Relaxed structures from a DFT study of interstitial Fe in HfO2 (P21/c)

They can include metastable forms and reference structures, such as a clean host or a free molecule. Learned potentials proposed many of the starting structures, and made any amorphous part.

A periodic cell (FeHf24O48, atomic moments summing to 2.1 μB), relaxed in r2SCAN:
73
Lattice="5.9776 -5.1817 -5.2301 5.9776 5.1817 -5.2301 3.3847 0 10.4407" pbc="T T T"
O 8.476 0.879 -7.026
Hf 10.189 -0.214 -6.77
Hf 7.307 -2.813 -6.334
Hf 7.314 2.39 -6.298
O 9.006 -1.713 -6.047
O 10.84 1.268 -5.357
O 6.19 -1.249 -5.127
O 11.298 -1.239 -5.141
O 6.224 3.935 -5.119
O 8.034 -3.456 -4.443
O 8.04 1.724 -4.41
Hf 9.745 -2.352 -4.154
Hf 9.805 2.777 -4.128
Hf 6.86 0.224 -3.702
Hf 11.914 0.248 -3.691
O 8.558 -0.879 -3.422
O 5.306 -3.85 -2.758
O 5.287 1.344 -2.742
O 10.26 1.283 -2.655
O 5.784 -1.346 -2.51
O 10.89 -1.323 -2.522
O 5.791 3.856 -2.513
O 12.728 0.961 -1.865
O 7.616 -4.325 -1.844
O 7.554 0.838 -1.775
O 2.526 0.868 -1.812
Hf 14.441 -0.194 -1.565
Hf 4.227 -0.223 -1.532
Hf 9.296 -0.224 -1.513
Hf 6.447 -2.823 -1.135
Hf 6.429 2.4 -1.1
Hf 11.429 2.356 -0.986
O 8.17 -1.778 -0.838
O 3.071 -1.722 -0.795
O 8.162 3.462 -0.821
O 4.856 1.257 -0.132
O 9.899 1.23 -0.048
O 5.419 -1.265 0.138
O 10.522 -1.234 0.078
O 7.287 -3.578 0.705
O 12.284 1.703 0.804
O 7.125 1.828 0.816
Hf 8.99 -2.411 1.035
Hf 8.859 2.838 1.113
Hf 0.909 0.207 1.504
Hf 11.089 0.209 1.543
Hf 5.994 0.307 1.498
O 7.809 -0.707 1.674
O 2.64 -0.864 1.796
O 12.828 -0.869 1.796
O 7.692 4.339 1.817
Fe 6.691 -2.319 2.117
O 9.613 -3.864 2.468
O 4.416 1.367 2.486
O 9.542 1.363 2.523
O 4.955 -1.327 2.729
O 10.045 -1.326 2.72
O 10.032 3.862 2.726
O 6.745 0.88 3.401
Hf 3.347 -0.208 3.678
Hf 8.475 -0.188 3.685
Hf 5.582 2.399 4.113
O 7.241 -1.709 4.355
O 7.297 3.489 4.403
O 9.105 -3.912 5.073
O 4.049 1.247 5.076
O 9.113 1.264 5.098
O 4.464 -1.257 5.356
O 6.324 1.735 6.013
Hf 8.035 -2.383 6.274
Hf 8.032 2.822 6.296
Hf 5.17 0.215 6.736
O 6.869 -0.882 7.01

A periodic cell (FeHf24O48, atomic moments summing to 2 μB), relaxed in r2SCAN:
73
Lattice="5.9776 -5.1817 -5.2301 5.9776 5.1817 -5.2301 3.3847 0 10.4407" pbc="T T T"
O 8.577 1.004 -7.109
Hf 10.268 -0.182 -6.822
Hf 7.273 -2.908 -6.352
Hf 7.215 2.362 -6.302
O 9.094 -1.823 -6.169
Fe 7.727 -0.342 -5.987
O 10.855 1.275 -5.374
O 6.208 -1.238 -5.114
O 11.317 -1.242 -5.123
O 6.19 3.94 -5.135
O 8.022 -3.441 -4.452
O 8.004 1.755 -4.415
Hf 9.755 -2.376 -4.155
Hf 9.736 2.823 -4.175
Hf 11.96 0.241 -3.732
Hf 6.793 0.262 -3.649
O 8.55 -0.861 -3.468
O 5.316 -3.821 -2.769
O 10.386 1.352 -2.768
O 5.233 1.371 -2.682
O 5.757 -1.317 -2.502
O 10.87 -1.316 -2.521
O 5.815 3.856 -2.537
O 7.596 -4.296 -1.833
O 2.452 0.796 -1.816
O 7.595 0.897 -1.809
O 12.7 0.891 -1.847
Hf 9.314 -0.192 -1.562
Hf 14.404 -0.221 -1.56
Hf 4.183 -0.229 -1.519
Hf 6.432 -2.785 -1.11
Hf 6.399 2.391 -1.087
O 3.004 -1.724 -0.812
O 8.149 -1.703 -0.835
O 8.128 3.483 -0.833
O 9.972 1.282 -0.162
O 4.842 1.254 -0.106
O 5.342 -1.247 0.101
O 10.44 -1.222 0.093
O 7.172 -3.438 0.783
O 7.159 1.738 0.786
O 12.278 1.757 0.752
Hf 8.871 2.837 1.049
Hf 8.879 -2.358 1.063
Hf 0.882 0.219 1.497
Hf 5.992 0.228 1.514
Hf 11.108 0.263 1.454
O 2.606 -0.843 1.783
O 7.729 -0.842 1.786
O 12.83 -0.792 1.758
O 7.684 4.323 1.779
O 9.527 1.359 2.433
O 9.518 -3.842 2.46
O 4.409 1.358 2.478
O 4.91 -1.312 2.705
O 10.069 -1.328 2.734
O 9.988 3.854 2.69
O 6.722 0.909 3.396
Hf 3.33 -0.2 3.676
Hf 8.474 -0.15 3.678
Hf 5.57 -2.773 4.096
Hf 5.545 2.392 4.126
O 7.293 -1.697 4.386
O 7.243 3.49 4.408
O 9.076 -3.934 5.08
O 3.973 1.271 5.083
O 8.948 1.336 5.164
O 4.472 -1.242 5.309
O 6.243 1.773 6.048
Hf 8.009 -2.354 6.269
Hf 7.988 2.828 6.31
Hf 5.115 0.208 6.722
O 6.845 -0.856 6.999

A periodic cell (FeHf48O96, charge +2, atomic moments summing to 2 μB), relaxed in r2SCAN:
145
Lattice="-4.249 10.3634 -5.2171 -4.249 -10.3634 -5.2171 -6.8419 0 10.4537" pbc="T T T"
Hf -7.827 0.21 -8.782
O -8.728 -1.324 -7.68
O -6.857 -4.302 -7.029
O -6.897 0.87 -7.022
Hf -10.315 -0.216 -6.688
Hf -8.033 -2.808 -6.291
Hf -8.048 2.403 -6.276
O -6.309 -1.714 -6.067
O -6.317 3.463 -6.017
O -4.517 -9.092 -5.29
O -4.485 -3.929 -5.339
O -9.601 1.255 -5.314
O -4.491 1.256 -5.346
O -4.49 6.435 -5.332
O -9.121 -1.256 -5.108
O -7.287 -3.451 -4.415
O -7.273 1.736 -4.412
O -7.303 6.9 -4.409
Hf -5.614 -7.532 -4.126
Hf -10.674 -2.404 -4.146
Hf -5.559 -2.378 -4.144
Hf -5.56 2.822 -4.125
Hf -5.613 7.978 -4.122
Hf -8.47 -4.964 -3.691
Hf -3.355 -4.963 -3.687
Hf -8.407 0.215 -3.734
Hf -3.35 0.214 -3.69
Hf -8.471 5.393 -3.681
Hf -3.35 5.401 -3.695
O -6.755 -6.035 -3.407
O -11.825 -0.87 -3.4
O -6.71 -0.858 -3.437
O -6.748 4.314 -3.408
O -5.014 -8.985 -2.669
O -10.036 -3.856 -2.712
O -4.922 -3.845 -2.726
O -9.994 1.323 -2.742
O -4.912 1.34 -2.725
O -4.916 6.528 -2.722
O -4.437 -6.508 -2.492
O -9.459 -1.38 -2.536
O -4.423 -1.337 -2.494
O -9.557 3.835 -2.482
O -4.43 3.858 -2.491
O -7.719 -4.33 -1.798
O -2.607 -4.314 -1.809
O -7.722 0.851 -1.803
O -2.604 0.879 -1.799
O -7.725 6.049 -1.797
O -12.79 0.84 -1.691
Hf -10.895 -0.211 -1.64
Hf -6.004 -5.401 -1.513
Hf -5.992 -0.219 -1.521
Hf -6.003 4.97 -1.524
Hf -8.859 -2.832 -1.079
Hf -3.793 -2.811 -1.088
Hf -8.86 2.385 -1.082
Hf -3.796 2.377 -1.081
Hf -8.913 7.54 -1.08
O -7.187 -6.913 -0.788
O -7.162 -1.732 -0.806
O -2.068 -1.728 -0.802
O -12.317 -1.634 -0.779
O -7.171 3.464 -0.795
O -2.075 3.471 -0.8
O -7.2 8.628 -0.792
O -10.473 -3.915 -0.101
O -5.355 -3.93 -0.112
O -10.451 1.257 -0.128
O -5.361 1.255 -0.111
O -10.474 6.436 -0.098
O -5.354 6.439 -0.112
Fe -12.781 0 0.017
O -9.988 -6.435 0.135
O -4.87 -6.44 0.124
O -9.956 -1.272 0.085
O -4.863 -1.256 0.123
O -9.983 3.928 0.128
O -4.869 3.929 0.124
O -13.248 -3.45 0.809
O -8.149 -3.471 0.812
O -13.247 1.634 0.812
O -8.156 1.727 0.815
O -3.063 1.731 0.819
O -8.155 6.899 0.812
O -8.164 -8.65 0.862
Hf -6.44 -7.556 1.087
Hf -11.49 -2.447 1.107
Hf -6.428 -2.378 1.094
Hf -11.503 2.839 1.105
Hf -6.432 2.811 1.1
Hf -9.311 -4.974 1.539
Hf -9.315 0.214 1.524
Hf -4.233 0.218 1.533
Hf -9.322 5.409 1.537
O -12.774 -0.84 1.723
O -7.616 -6.062 1.825
O -7.62 -0.88 1.812
O -2.502 -0.851 1.815
O -12.74 4.275 1.824
O -7.617 4.313 1.822
O -10.889 -3.86 2.511
O -5.794 -3.859 2.504
O -10.912 1.331 2.489
O -5.802 1.337 2.507
O -10.905 6.514 2.514
O -10.426 -6.504 2.738
O -10.464 -1.341 2.711
O -5.312 -1.341 2.738
O -10.409 3.849 2.735
O -5.303 3.844 2.739
O -10.403 9.032 2.761
O -8.591 -4.317 3.432
O -8.603 0.86 3.419
O -3.515 0.858 3.45
O -8.575 6.088 3.426
Hf -12.004 -5.39 3.711
Hf -6.874 -5.402 3.708
Hf -11.981 -0.185 3.714
Hf -6.874 -0.215 3.703
Hf -11.993 4.954 3.713
Hf -6.869 4.962 3.7
Hf -9.825 -7.917 4.142
Hf -9.755 2.375 4.147
Hf -9.812 7.524 4.145
Hf -9.758 -2.804 4.152
Hf -4.665 2.378 4.157
O -8.067 -6.914 4.441
O -8.047 -1.719 4.43
O -8.043 3.46 4.426
O -6.222 1.247 5.13
O -10.844 -1.247 5.336
O -10.841 3.928 5.347
O -10.842 -6.449 5.351
O -5.733 -1.256 5.359
O -10.865 9.106 5.378
O -9.023 -3.461 6.04
O -9.019 1.718 6.036
Hf -7.311 -2.376 6.319
Hf -7.308 2.804 6.314
Hf -5.085 0.185 6.753
O -8.463 -0.861 7.048
O -8.476 4.316 7.035
O -6.602 1.341 7.756
Hf -7.751 -0.215 8.943

A periodic cell (FeHf48O96, charge +4, atomic moments summing to 3.8 μB), relaxed in r2SCAN:
145
Lattice="-4.249 10.3634 -5.2171 -4.249 -10.3634 -5.2171 -6.8419 0 10.4537" pbc="T T T"
Hf -7.906 0.215 -8.757
O -8.72 -1.319 -7.689
O -6.849 -4.292 -7.043
O -6.9 0.868 -7.049
Hf -10.335 -0.213 -6.677
Hf -8.015 -2.801 -6.296
Hf -8.035 2.423 -6.275
O -6.295 -1.703 -6.104
O -6.301 3.466 -6.025
O -4.502 -9.074 -5.283
O -4.483 -3.926 -5.34
O -9.585 1.255 -5.309
O -4.482 1.264 -5.331
O -4.465 6.462 -5.338
O -9.116 -1.256 -5.132
O -7.281 -3.446 -4.424
O -7.251 1.746 -4.424
O -7.295 6.905 -4.407
Hf -10.654 -2.45 -4.184
Hf -5.543 -2.385 -4.153
Hf -5.631 -7.528 -4.14
Hf -5.537 2.834 -4.126
Hf -5.619 7.977 -4.129
Hf -8.356 0.213 -3.774
Hf -8.46 -4.976 -3.698
Hf -3.359 -4.956 -3.685
Hf -3.341 0.218 -3.686
Hf -8.461 5.388 -3.687
Hf -3.335 5.415 -3.702
O -6.675 -0.844 -3.467
O -6.747 -6.035 -3.413
O -11.82 -0.908 -3.37
O -6.736 4.317 -3.417
O -5.037 -8.979 -2.664
O -10.026 -3.874 -2.714
O -4.916 -3.845 -2.728
O -9.992 1.309 -2.728
O -4.906 1.348 -2.718
O -4.91 6.533 -2.727
O -9.389 -1.426 -2.588
O -4.427 -6.51 -2.507
O -4.409 -1.336 -2.499
O -9.548 3.826 -2.491
O -4.413 3.87 -2.501
O -7.709 -4.359 -1.803
O -2.601 -4.308 -1.811
Hf -10.773 -0.285 -1.752
O -7.74 0.823 -1.811
O -2.593 0.886 -1.8
O -7.718 6.042 -1.801
O -12.824 0.811 -1.604
Hf -5.99 -5.406 -1.517
Hf -5.979 -0.224 -1.525
Hf -5.988 4.978 -1.542
Hf -8.812 -2.861 -1.074
Hf -3.786 -2.805 -1.092
Hf -8.821 2.404 -1.103
Hf -3.801 2.379 -1.086
Hf -8.915 7.525 -1.088
O -7.181 -6.924 -0.785
O -7.132 -1.751 -0.82
O -2.043 -1.728 -0.804
O -7.164 3.438 -0.829
O -2.076 3.478 -0.809
O -7.204 8.621 -0.792
O -12.301 -1.486 -0.722
O -10.466 -3.922 -0.098
O -5.339 -3.933 -0.112
O -10.676 1.089 -0.057
O -5.376 1.252 -0.112
O -10.464 6.409 -0.091
O -5.341 6.435 -0.12
O -9.974 -6.439 0.126
O -4.862 -6.444 0.115
O -9.912 -1.318 0.055
O -4.848 -1.256 0.12
Fe -12.575 0.148 0.065
O -9.979 3.882 0.126
O -4.891 3.92 0.118
O -8.125 -3.494 0.808
O -13.227 -3.395 0.804
O -13.27 1.621 0.824
O -8.242 1.723 0.782
O -3.071 1.734 0.813
O -8.141 6.884 0.796
O -8.151 -8.682 0.885
Hf -6.439 -7.563 1.076
Hf -11.441 -2.49 1.102
Hf -6.406 -2.389 1.091
Hf -6.44 2.794 1.098
Hf -11.482 2.883 1.147
Hf -9.292 -4.989 1.539
Hf -4.232 0.216 1.528
Hf -9.31 5.417 1.543
O -12.703 -0.733 1.645
Hf -9.306 0.175 1.557
O -7.615 -6.084 1.835
O -7.616 -0.894 1.81
O -2.485 -0.838 1.814
O -12.741 4.274 1.828
O -7.623 4.299 1.815
O -10.868 -3.859 2.513
O -5.789 -3.872 2.505
O -5.816 1.329 2.498
O -10.91 1.359 2.519
O -10.895 6.524 2.522
O -10.43 -6.495 2.728
O -5.306 -1.351 2.731
O -10.485 -1.338 2.7
O -5.303 3.829 2.726
O -10.397 3.873 2.737
O -10.383 9.039 2.759
O -8.582 -4.331 3.434
O -8.599 0.849 3.418
O -8.544 6.137 3.419
O -3.53 0.849 3.456
Hf -12.011 -5.376 3.704
Hf -6.872 -5.413 3.704
Hf -11.962 -0.153 3.745
Hf -6.862 -0.226 3.701
Hf -11.989 4.971 3.719
Hf -6.856 4.96 3.688
Hf -9.852 -7.858 4.131
Hf -9.812 7.543 4.14
Hf -9.747 -2.813 4.158
Hf -9.742 2.383 4.153
Hf -4.667 2.378 4.154
O -8.04 -1.729 4.426
O -8.034 3.463 4.418
O -8.066 -6.937 4.458
O -6.215 1.238 5.131
O -10.84 -6.441 5.339
O -10.833 -1.241 5.33
O -10.831 3.947 5.341
O -5.727 -1.266 5.355
O -10.827 9.152 5.369
O -9.019 -3.461 6.039
O -9.009 1.725 6.035
Hf -7.313 -2.382 6.317
Hf -7.306 2.814 6.301
Hf -5.104 0.165 6.728
O -8.447 -0.854 7.047
O -8.463 4.338 7.018
O -6.568 1.347 7.753
Hf -7.748 -0.206 8.936

A periodic cell (FeHf48O96, atomic moments summing to 2.1 μB), relaxed in r2SCAN:
145
Lattice="-4.249 10.3634 -5.2171 -4.249 -10.3634 -5.2171 -6.8419 0 10.4537" pbc="T T T"
Hf -7.7 0.189 -8.871
O -8.732 -1.347 -7.699
O -6.854 -4.311 -7.028
O -6.89 0.837 -6.996
Hf -10.28 -0.215 -6.73
Hf -8.039 -2.817 -6.305
Hf -8.033 2.373 -6.306
O -6.33 -1.731 -5.996
O -6.308 3.456 -6.038
O -4.502 -9.111 -5.344
O -4.496 -3.924 -5.334
O -9.6 1.25 -5.331
O -4.49 1.251 -5.346
O -4.485 6.442 -5.331
O -9.12 -1.26 -5.122
O -7.303 -3.471 -4.406
O -7.282 1.727 -4.418
O -7.306 6.895 -4.404
Hf -10.669 -2.402 -4.155
Hf -5.574 -7.559 -4.14
Hf -5.581 -2.388 -4.122
Hf -5.565 2.81 -4.139
Hf -5.599 7.978 -4.127
Hf -8.467 -4.99 -3.693
Hf -3.364 -4.954 -3.691
Hf -8.441 0.21 -3.721
Hf -3.356 0.212 -3.693
Hf -8.473 5.386 -3.691
Hf -3.338 5.406 -3.701
O -6.744 -6.066 -3.419
O -11.865 -0.902 -3.425
O -6.732 -0.863 -3.425
O -6.748 4.308 -3.42
O -4.975 -9.012 -2.702
O -10.035 -3.872 -2.731
O -4.931 -3.855 -2.72
O -10.011 1.32 -2.741
O -4.921 1.334 -2.728
O -4.921 6.506 -2.73
O -9.5 -1.382 -2.558
O -4.429 -6.517 -2.498
O -4.437 -1.341 -2.489
O -9.552 3.834 -2.49
O -4.436 3.843 -2.495
O -7.715 -4.357 -1.807
O -2.622 -4.309 -1.789
O -12.808 0.875 -1.756
O -7.727 0.852 -1.806
O -2.614 0.866 -1.806
O -7.729 6.042 -1.799
Hf -11.027 -0.248 -1.621
Hf -6.002 -5.419 -1.521
Hf -6.005 -0.225 -1.522
Hf -6.008 4.956 -1.531
Hf -8.876 -2.838 -1.101
Hf -3.801 -2.811 -1.078
Hf -8.893 2.365 -1.078
Hf -3.789 2.372 -1.084
Hf -8.909 7.554 -1.083
O -7.184 -6.922 -0.799
O -7.141 -1.763 -0.828
O -12.302 -1.658 -0.758
O -2.088 -1.727 -0.806
O -7.185 3.446 -0.811
O -2.069 3.459 -0.813
O -7.186 8.626 -0.811
O -10.457 -3.945 -0.111
O -5.355 -3.947 -0.111
O -10.499 1.25 -0.129
O -5.362 1.249 -0.114
O -10.475 6.445 -0.105
O -5.351 6.425 -0.126
O -9.841 -1.332 0.04
O -9.988 -6.452 0.13
O -4.871 -6.454 0.119
O -4.871 -1.26 0.127
O -4.882 3.913 0.117
O -9.968 3.95 0.118
Fe -12.124 0.294 0.618
O -8.161 -8.66 0.822
O -13.242 -3.477 0.799
O -8.136 -3.5 0.799
O -8.183 1.71 0.802
O -3.049 1.718 0.805
O -8.152 6.896 0.801
O -13.361 1.856 0.935
Hf -6.441 -7.568 1.086
Hf -11.494 -2.361 1.079
Hf -6.444 -2.385 1.087
Hf -6.461 2.792 1.088
Hf -11.551 2.908 1.112
Hf -9.326 -4.977 1.533
Hf -9.38 0.169 1.51
Hf -4.229 0.215 1.527
Hf -9.323 5.416 1.536
O -7.613 -6.069 1.817
O -7.63 -0.9 1.811
O -2.512 -0.865 1.802
O -7.621 4.306 1.812
O -12.712 4.388 1.823
O -12.857 -1.005 1.911
O -10.879 -3.855 2.509
O -5.787 -3.856 2.501
O -10.972 1.333 2.464
O -5.806 1.326 2.497
O -10.892 6.527 2.516
O -10.412 -6.528 2.745
O -5.315 -1.338 2.734
O -5.31 3.829 2.731
O -10.412 3.855 2.741
O -10.421 -1.344 2.756
O -10.411 9.036 2.752
O -8.58 -4.316 3.426
O -8.623 0.86 3.41
O -3.502 0.857 3.426
O -8.57 6.074 3.418
Hf -11.981 -5.398 3.706
Hf -6.864 -5.398 3.696
Hf -12.004 -0.24 3.746
Hf -6.893 -0.222 3.693
Hf -11.987 4.984 3.722
Hf -6.869 4.957 3.702
Hf -9.777 -7.982 4.146
Hf -9.764 2.369 4.141
Hf -4.663 2.364 4.145
Hf -9.762 -2.819 4.152
Hf -9.754 7.563 4.167
O -8.049 -6.897 4.435
O -8.052 -1.723 4.429
O -8.05 3.453 4.424
O -6.23 1.247 5.114
O -10.849 -6.43 5.344
O -10.844 3.929 5.349
O -10.86 -1.26 5.357
O -5.739 -1.257 5.35
O -10.891 9.09 5.36
O -9.031 -3.448 6.047
O -9.025 1.718 6.032
Hf -7.304 -2.372 6.321
Hf -7.304 2.798 6.317
Hf -5.088 0.206 6.763
O -8.476 -0.867 7.039
O -8.471 4.306 7.035
O -6.64 1.329 7.73
Hf -7.744 -0.227 8.936

A periodic cell (FeHf48O96, charge -2), relaxed in r2SCAN:
145
Lattice="-4.249 10.3634 -5.2171 -4.249 -10.3634 -5.2171 -6.8419 0 10.4537" pbc="T T T"
Hf -7.589 0.246 -8.926
O -8.693 -1.333 -7.708
O -6.869 -4.312 -7.02
O -6.862 0.884 -7.029
Hf -10.259 -0.219 -6.739
Hf -8.035 -2.802 -6.3
Hf -8.043 2.384 -6.301
O -6.319 -1.711 -6.036
O -6.34 3.468 -5.979
O -4.502 -3.915 -5.364
O -4.519 -9.113 -5.333
O -9.607 1.256 -5.338
O -4.507 1.27 -5.334
O -4.501 6.442 -5.302
O -9.137 -1.264 -5.101
O -7.295 -3.456 -4.415
O -7.306 1.72 -4.405
O -7.308 6.914 -4.396
Hf -5.581 -7.55 -4.133
Hf -10.722 -2.395 -4.137
Hf -5.564 -2.378 -4.137
Hf -5.593 2.824 -4.126
Hf -5.58 7.985 -4.132
Hf -8.475 -4.961 -3.692
Hf -3.345 -4.986 -3.716
Hf -8.474 0.207 -3.695
Hf -3.376 0.24 -3.688
Hf -8.497 5.397 -3.668
Hf -3.367 5.404 -3.693
O -6.76 -6.043 -3.419
O -11.863 -0.873 -3.423
O -6.748 -0.88 -3.426
O -6.759 4.328 -3.406
O -4.927 -9.032 -2.729
O -10.048 -3.852 -2.726
O -4.959 -3.829 -2.711
O -10.048 1.319 -2.735
O -4.938 1.346 -2.721
O -4.93 6.522 -2.712
O -4.475 -6.527 -2.49
O -9.559 -1.343 -2.492
O -4.435 -1.326 -2.491
O -9.547 3.834 -2.527
O -4.447 3.856 -2.487
O -7.736 -4.314 -1.805
O -2.633 -4.328 -1.777
O -12.877 0.785 -1.786
O -7.717 0.838 -1.822
O -2.634 0.884 -1.784
O -7.734 6.045 -1.785
Hf -6.007 -5.392 -1.526
Hf -11.119 -0.218 -1.516
Hf -6.01 -0.225 -1.523
Hf -6.018 4.965 -1.516
Hf -8.906 -2.809 -1.086
Hf -3.79 -2.823 -1.087
Hf -8.898 2.37 -1.115
Hf -3.805 2.383 -1.075
Hf -8.925 7.537 -1.051
O -12.195 3.219 -0.993
O -7.186 -6.9 -0.803
O -12.284 -1.737 -0.799
O -7.181 -1.726 -0.805
O -2.071 -1.722 -0.809
O -7.131 3.412 -0.836
O -2.094 3.471 -0.807
O -7.193 8.628 -0.817
O -10.474 -3.927 -0.117
O -5.368 -3.928 -0.098
O -10.434 1.222 -0.123
O -5.348 1.24 -0.112
O -5.358 6.436 -0.114
O -9.994 -6.438 0.113
O -4.878 -6.431 0.111
O -9.98 -1.27 0.129
O -4.877 -1.265 0.126
O -9.767 3.837 0.056
O -4.87 3.93 0.127
O -8.164 -8.634 0.822
O -13.274 -3.456 0.831
O -8.154 -3.46 0.781
O -13.278 1.731 0.788
O -8.121 1.676 0.787
O -3.056 1.729 0.818
O -8.185 6.888 0.807
Hf -11.503 2.915 0.992
Hf -6.447 -7.529 1.108
Hf -11.553 -2.372 1.096
Hf -6.444 -2.381 1.102
Hf -6.452 2.805 1.085
Hf -9.337 -4.952 1.512
Hf -9.339 0.232 1.526
Hf -4.225 0.213 1.528
Hf -9.419 5.341 1.543
O -7.644 -6.043 1.787
O -12.724 -0.861 1.81
O -7.619 -0.882 1.818
O -2.5 -0.86 1.801
O -7.624 4.274 1.821
O -12.86 4.132 1.95
O -10.925 -3.842 2.492
O -5.792 -3.838 2.53
O -5.783 1.338 2.498
O -10.883 1.351 2.495
O -10.907 6.601 2.58
O -10.415 -6.501 2.731
O -10.417 -1.334 2.743
O -5.3 -1.333 2.737
O -5.296 3.847 2.731
O -10.372 3.839 2.8
O -8.589 -4.223 3.333
O -8.576 0.879 3.419
O -3.481 0.868 3.426
O -8.598 6.05 3.435
Hf -11.982 -5.4 3.707
Hf -11.982 -0.194 3.694
Hf -6.865 -0.207 3.694
Hf -11.987 4.957 3.705
Hf -6.896 4.958 3.685
Hf -6.974 -5.417 3.779
Hf -9.76 -8.01 4.133
Hf -9.765 -2.791 4.148
Hf -9.773 2.366 4.142
Hf -4.654 2.383 4.143
Hf -9.766 7.561 4.162
O -8.044 -1.688 4.436
O -8.051 3.456 4.432
O -6.229 1.268 5.111
O -6.301 -3.897 5.166
O -10.878 -6.469 5.321
O -10.864 -1.225 5.345
O -5.712 -1.227 5.336
O -10.856 3.926 5.367
O -10.852 9.114 5.359
O -9.105 -3.281 6.118
O -9.035 1.738 6.051
Fe -7.762 -4.806 6.186
Hf -7.307 2.819 6.313
Hf -7.299 -2.264 6.35
Hf -5.079 0.225 6.753
O -8.487 4.318 7.036
O -8.485 -0.783 7.053
O -6.657 1.355 7.726
O -6.173 -1.291 7.971
Hf -7.751 -0.199 8.945

A periodic cell (FeHf48O96, charge -1, atomic moments summing to 1.1 μB), relaxed in r2SCAN:
145
Lattice="-4.249 10.3634 -5.2171 -4.249 -10.3634 -5.2171 -6.8419 0 10.4537" pbc="T T T"
Hf -7.582 0.236 -8.926
O -8.684 -1.338 -7.71
O -6.86 -4.314 -7.023
O -6.855 0.876 -7.03
Hf -10.251 -0.224 -6.743
Hf -8.031 -2.808 -6.302
Hf -8.037 2.371 -6.302
O -6.315 -1.715 -6.033
O -6.331 3.459 -5.995
O -4.504 -9.111 -5.333
O -4.507 -3.924 -5.349
O -9.6 1.249 -5.34
O -4.498 1.264 -5.339
O -4.495 6.433 -5.325
O -9.125 -1.267 -5.101
O -7.292 -3.461 -4.412
O -7.298 1.713 -4.408
O -7.292 6.908 -4.404
Hf -5.579 -7.558 -4.132
Hf -10.705 -2.396 -4.133
Hf -5.568 -2.373 -4.14
Hf -5.581 2.808 -4.127
Hf -5.567 7.986 -4.134
Hf -8.471 -4.965 -3.688
Hf -3.423 -4.972 -3.666
Hf -8.463 0.197 -3.697
Hf -3.368 0.233 -3.691
Hf -8.469 5.391 -3.686
Hf -3.357 5.397 -3.696
O -6.752 -6.046 -3.414
O -11.857 -0.88 -3.418
O -6.741 -0.885 -3.42
O -6.741 4.319 -3.416
O -4.918 -9.032 -2.73
O -10.044 -3.857 -2.72
O -4.969 -3.832 -2.7
O -10.033 1.309 -2.736
O -4.929 1.336 -2.722
O -4.92 6.516 -2.722
O -4.473 -6.522 -2.482
O -9.551 -1.353 -2.487
O -4.428 -1.334 -2.494
O -9.52 3.815 -2.532
O -4.434 3.847 -2.489
O -7.739 -4.323 -1.789
O -2.632 -4.333 -1.785
O -12.853 0.814 -1.793
O -7.705 0.822 -1.819
O -2.622 0.877 -1.789
O -7.721 6.036 -1.795
Hf -6.019 -5.399 -1.509
Hf -11.116 -0.229 -1.516
Hf -6 -0.236 -1.52
Hf -6.004 4.958 -1.519
Hf -8.905 -2.816 -1.071
Hf -3.784 -2.814 -1.08
Hf -8.872 2.346 -1.111
Hf -3.794 2.375 -1.077
Hf -8.898 7.54 -1.065
O -12.226 3.304 -0.925
O -7.182 -6.913 -0.802
O -12.287 -1.74 -0.799
O -7.176 -1.741 -0.796
O -2.063 -1.726 -0.812
O -7.12 3.407 -0.836
O -2.077 3.462 -0.805
O -7.18 8.627 -0.815
O -10.468 -3.936 -0.105
O -5.356 -3.933 -0.099
O -10.435 1.225 -0.124
O -5.338 1.234 -0.112
O -5.351 6.431 -0.115
O -9.768 3.835 0.041
O -9.981 -6.439 0.129
O -4.869 -6.441 0.108
O -9.98 -1.274 0.13
O -4.866 -1.272 0.124
O -4.858 3.924 0.128
O -8.153 -8.642 0.816
O -13.272 -3.463 0.819
O -8.16 -3.464 0.829
O -13.258 1.717 0.793
O -8.114 1.673 0.789
O -3.046 1.724 0.818
O -8.169 6.886 0.803
Hf -11.497 2.886 1.011
Hf -6.432 -7.555 1.092
Hf -11.549 -2.382 1.095
Hf -6.437 -2.385 1.103
Hf -6.439 2.799 1.086
Hf -9.325 -4.977 1.547
Hf -9.331 0.225 1.525
Hf -4.215 0.208 1.528
Hf -9.383 5.344 1.527
O -7.611 -6.052 1.797
O -12.719 -0.872 1.812
O -7.612 -0.883 1.817
O -2.493 -0.868 1.798
O -7.617 4.27 1.819
O -12.868 4.171 1.898
O -5.777 -3.855 2.511
O -10.899 -3.846 2.506
O -10.878 1.346 2.493
O -5.778 1.328 2.498
O -10.924 6.558 2.528
O -10.416 -6.517 2.739
O -10.411 -1.338 2.738
O -5.295 -1.343 2.731
O -5.294 3.841 2.736
O -10.414 9.052 2.744
O -10.398 3.84 2.778
O -8.573 0.872 3.42
O -3.474 0.862 3.422
O -8.599 6.043 3.422
O -8.6 -4.33 3.467
Hf -11.981 -5.405 3.71
Hf -6.851 -5.443 3.721
Hf -11.977 -0.202 3.693
Hf -6.86 -0.212 3.691
Hf -11.989 4.945 3.715
Hf -6.883 4.956 3.691
Hf -9.754 -8.012 4.14
Hf -9.771 -2.795 4.142
Hf -9.765 2.364 4.139
Hf -4.652 2.372 4.141
Hf -9.761 7.55 4.146
O -8.044 -1.709 4.426
O -8.046 3.456 4.43
O -6.255 -3.9 5.12
O -6.224 1.264 5.111
O -10.86 -6.444 5.341
O -10.855 -1.236 5.341
O -5.711 -1.229 5.33
O -10.854 3.922 5.358
O -10.844 9.109 5.352
O -9.031 1.733 6.046
Fe -7.739 -4.779 6.113
O -9.13 -3.311 6.125
Hf -7.297 -2.269 6.331
Hf -7.302 2.811 6.314
Hf -5.07 0.223 6.752
O -8.478 -0.796 7.048
O -8.478 4.314 7.036
O -6.648 1.342 7.724
Hf -7.741 -0.203 8.94
